Relaxed structures: Ga3Al2As5

Films of Ga3Al2As5 with (11-20) faces were cut to different thicknesses. Each has the bulk's composition, and bare surfaces. Indices refer to the conventional cell of the ordered crystal (R3m). On the cubic axes of the simpler crystal in which Al and Ga aren't told apart, (11-20) is of the type {110}. The in-plane lattice was held at the bulk's, and all atoms relaxed.

Ga3Al2As5 (R3m), relaxed in PBEsol:
{"group": "R3m", "cell": {"a": 4.007, "c": 49.04}, "sites": [["Al", "3a", 0, 0, 0.4001], ["Al", "3a", 0, 0, 0], ["As", "3a", 0, 0, 0.1501], ["As", "3a", 0, 0, 0.35], ["As", "3a", 0, 0, 0.5499], ["As", "3a", 0, 0, 0.7501], ["As", "3a", 0, 0, 0.9499], ["Ga", "3a", 0, 0, 0.2], ["Ga", "3a", 0, 0, 0.5998], ["Ga", "3a", 0, 0, 0.8001]]}

The (11-20) surface of Ga3Al2As5 (R3m), 4.0 Å film, relaxed in PBEsol:
20
Lattice="16.5094 0 0 -0.9727 6.8724 0 0 0 15.0038" pbc="T T F"
As 4.025 1.592 6.248
As 10.84 0.171 6.26
As 13.762 2.889 6.258
As 6.938 4.336 6.264
As 0.162 5.658 6.251
Ga 12.976 0.803 7.236
Ga 6.149 2.25 7.228
Ga 9.077 4.963 7.237
Al 15.872 3.588 7.265
Al 2.254 6.394 7.261
Al 16.358 0.152 7.739
Al 2.74 2.958 7.743
Ga 9.564 1.526 7.766
Ga 12.49 4.239 7.767
Ga 5.663 5.686 7.776
As 7.424 0.9 8.739
As 10.354 3.607 8.744
As 13.275 6.326 8.746
As 0.648 2.222 8.753
As 3.538 5.028 8.755

The (11-20) surface of Ga3Al2As5 (R3m), 6.0 Å film, relaxed in PBEsol:
30
Lattice="16.5094 0 0 -0.9727 6.8724 0 0 0 17.0075" pbc="T T F"
As 10.663 0.361 6.262
As 3.869 1.737 6.27
As 13.566 3.113 6.26
As 6.781 4.484 6.266
As -0.022 5.865 6.268
Ga 12.964 0.844 6.878
Ga 6.166 2.217 6.89
Al 15.864 3.604 6.896
Ga 9.085 4.961 6.883
Al 2.269 6.349 6.908
As 7.44 0.873 8.504
Ga 9.909 1.174 8.504
As 0.622 2.249 8.504
Al 3.093 2.541 8.504
As 10.351 3.622 8.504
Ga 12.819 3.936 8.504
As 3.545 4.989 8.504
Ga 6.016 5.3 8.504
As 13.257 6.382 8.504
Al -0.782 6.67 8.504
Ga 12.964 0.844 10.129
Ga 6.166 2.217 10.118
Al 15.864 3.604 10.112
Ga 9.085 4.961 10.124
Al 2.269 6.349 10.099
As 10.663 0.361 10.746
As 3.869 1.737 10.738
As 13.566 3.113 10.748
As 6.781 4.484 10.742
As -0.022 5.865 10.74

The (11-20) surface of Ga3Al2As5 (R3m), 8.0 Å film, relaxed in PBEsol:
40
Lattice="16.5094 0 0 -0.9727 6.8724 0 0 0 19.0113" pbc="T T F"
As 10.666 0.359 6.244
As 3.873 1.735 6.24
As 13.567 3.109 6.245
As -0.016 5.856 6.239
As 6.778 4.487 6.253
Ga 12.922 0.886 6.985
Ga 6.122 2.266 6.991
Al 15.814 3.654 7.016
Ga 9.038 5.01 6.989
Al 2.22 6.403 7.022
Ga 9.825 1.259 8.38
Al 3.03 2.624 8.371
Ga 12.731 4.012 8.38
Ga 5.936 5.386 8.39
Al -0.856 6.749 8.366
As 7.388 0.927 8.56
As 0.584 2.296 8.567
As 10.296 3.673 8.565
As 3.497 5.042 8.569
As 13.212 6.426 8.563
As 10.783 0.237 10.446
As 3.984 1.606 10.442
As 13.698 2.99 10.448
As 0.098 5.732 10.444
As 6.902 4.363 10.452
Ga 13.217 0.576 10.631
Ga 6.423 1.95 10.622
Al -0.37 3.313 10.646
Ga 9.338 4.696 10.631
Al 2.543 6.061 10.64
Al 16.3 0.218 11.995
Ga 9.524 1.574 12.022
Al 2.706 2.967 11.99
Ga 12.436 4.322 12.027
Ga 5.635 5.702 12.02
As 7.264 1.051 12.758
As 0.47 2.42 12.772
As 10.18 3.795 12.767
As 3.387 5.171 12.771
As 13.081 6.546 12.767
